Relaxed structures: Pb2SnSeTe2

In Pb2SnSeTe2, every Pb atom was replaced by Ge, Cd or Eu. Each began in the structure of Pb2SnSeTe2, and the atoms and the lattice relaxed within its symmetry.

Cd2SnSeTe2 (Immm), held on the lattice of Pb2SnSeTe2, relaxed in PBEsol (VASP):
{"group": "Immm", "cell": {"a": 4.432, "b": 6.312, "c": 13.332}, "sites": [["Cd", "4j", 0, 0.5, 0.1528], ["Se", "2c", 0, 0, 0.5], ["Sn", "2b", 0, 0.5, 0.5], ["Te", "4i", 0, 0, 0.1737]]}
